Relaxed structures: TiTaSi4

Films of TiTaSi4 with (010) faces were cut to different thicknesses. Each has the bulk's composition, and bare surfaces. Indices refer to the conventional cell of the ordered crystal (Amm2). The in-plane lattice was held at the bulk's, and all atoms relaxed.

TiTaSi4 (Amm2), relaxed in PBE (VASP):
{"group": "Amm2", "cell": {"a": 3.592, "b": 3.558, "c": 13.78}, "sites": [["Si", "2a", 0, 0, 0.4462], ["Si", "2a", 0, 0, 0.7467], ["Si", "2b", 0.5, 0, 0.2461], ["Si", "2b", 0.5, 0, 0.5639], ["Ta", "2b", 0.5, 0, 0.8927], ["Ti", "2a", 0, 0, 0.1044]]}

The (010) surface of TiTaSi4 (Amm2), 3.6 Å film, relaxed in PBE (VASP):
12
Lattice="13.78 0 0 0 3.5919 0 0 0 14.7788" pbc="T T F"
Si 13.331 0 5.707
Si 1.144 1.796 6.039
Si 9.825 1.796 6.493
Ti 7.911 0 6.773
Si 3.597 0 6.892
Ta 5.532 1.796 7.396
Ta 12.422 1.796 7.383
Si 10.487 0 7.886
Ti 1.021 0 8.006
Si 2.935 1.796 8.286
Si 8.034 1.796 8.74
Si 6.441 0 9.072

The (010) surface of TiTaSi4 (Amm2), 5.3 Å film, relaxed in PBE (VASP):
18
Lattice="13.78 0 0 0 3.5919 0 0 0 16.5577" pbc="T T F"
Si 13.004 0 6.359
Si 0.78 1.796 6.375
Si 3.482 0 6.525
Si 10.26 1.796 6.515
Ti 8.293 0 6.596
Ta 5.445 1.796 6.687
Ti 1.368 0 8.279
Si 6.201 0 8.279
Si 10.325 0 8.279
Si 3.37 1.796 8.279
Si 7.873 1.796 8.279
Ta 12.355 1.796 8.279
Ta 5.445 1.796 9.871
Si 3.482 0 10.033
Ti 8.293 0 9.962
Si 10.26 1.796 10.042
Si 13.004 0 10.199
Si 0.78 1.796 10.183

The (010) surface of TiTaSi4 (Amm2), 7.1 Å film, relaxed in PBE (VASP):
24
Lattice="13.78 0 0 0 3.5919 0 0 0 18.3365" pbc="T T F"
Si 12.977 0 6.207
Si 0.725 1.796 6.284
Si 3.58 0 6.512
Si 10.2 1.796 6.523
Ti 8.22 0 6.686
Ta 5.541 1.796 6.777
Ti 1.398 0 8.183
Si 10.296 0 8.246
Si 3.418 1.796 8.231
Ta 12.339 1.796 8.2
Si 6.169 0 8.432
Si 7.819 1.796 8.389
Si 13.059 0 9.905
Si 0.929 1.796 9.948
Si 3.406 0 10.091
Ta 5.448 1.796 10.137
Si 10.308 1.796 10.106
Ti 8.288 0 10.154
Ta 12.431 1.796 11.56
Ti 1.33 0 11.65
Si 10.47 0 11.824
Si 3.31 1.796 11.814
Si 6.087 0 12.129
Si 7.615 1.796 12.053
